Relaxed structures: FeCo2Pd

In FeCo2Pd, every Pd atom was replaced by Ni or Pt. Each began in the structure of FeCo2Pd, and the atoms and the lattice relaxed within its symmetry.

FeCo2Ni (Pmm2), held on the lattice of FeCo2Pd, spin-polarized, relaxed in PBEsol (VASP):
{"group": "Pmm2", "cell": {"a": 2.588, "b": 4.134, "c": 4.407}, "sites": [["Co", "1a", 0, 0, 0.6625], ["Co", "1b", 0, 0.5, 0.3342], ["Fe", "1d", 0.5, 0.5, 0.8317], ["Ni", "1c", 0.5, 0, 0.1716]]}
